Tetragonal Pb2CdSn2Te5 from first principles

The starting structure is that of PbTe (Pm-3m), with 2/5 of the Pb replaced by Sn and 1/5 of the Pb replaced by Cd in one ordered arrangement.

Method
We optimised the atoms and lattice with plane-wave r2SCAN in VASP, keeping the symmetry. For comparison we relaxed it with PBEsol (VASP) and the machine-learned potential PET-MAD-S 1.6.

Computing times, on virtual CPUs of a shared AMD EPYC server
Method | k-points | One run
r2SCAN (VASP) | 7×7×2 | not given
r2SCAN (GPAW) | 7×7×2 | 13 min on 8 CPUs
PBEsol (VASP) | 7×7×2 | not given
SCAN (VASP) | 7×7×2 | not given
PET-MAD-S 1.6 | n/a | under 1 s on 1 CPU
One run is the wall time to compute the 10-atom cell from scratch, at fixed geometry with those k-points, plus any analysis of its bands, orbitals and charges, which differs between methods.

A machine-learned potential finds that this structure, once disturbed, distorts and gains at least 86 meV per atom. The density of states is a broadened average over interpolated bands, and can be 20% or more from the value at the Fermi level itself.

Structure
The crystal is tetragonal (P4mm). Its primitive cell in POSCAR format:
Pb2CdSn2Te5
1.0
4.4508 0 0
0 4.4508 0
0 0 16.0242
Cd Sn Te Pb
1 2 5 2
Direct
0 0 0.366
0 0 0.5491
0 0 0.746
0.5 0.5 0.1412
0.5 0.5 0.3461
0.5 0.5 0.5437
0.5 0.5 0.7412
0.5 0.5 0.9382
0 0 0.9579
0 0 0.1706

Properties
Property | r2SCAN | PBEsol | PET-MAD-S 1.6
Formation energy (eV/atom) | −0.184 | −0.154 | −0.209
Volume per atom (Å³) | 31.74 | 30.48 | 32.01
Density of states at E_F (states/eV per atom) | 0.26 | 0.30 | n/a

It has no band gap in r2SCAN. With 9×9×3 k-points in place of 7×7×2, r2SCAN gives a density of states at E_F of 0.30 states/eV per atom.

Stability
At 0 K, PET-MAD-S 1.6 finds it unstable, with imaginary vibration at the zone centre (down to 42i cm⁻¹).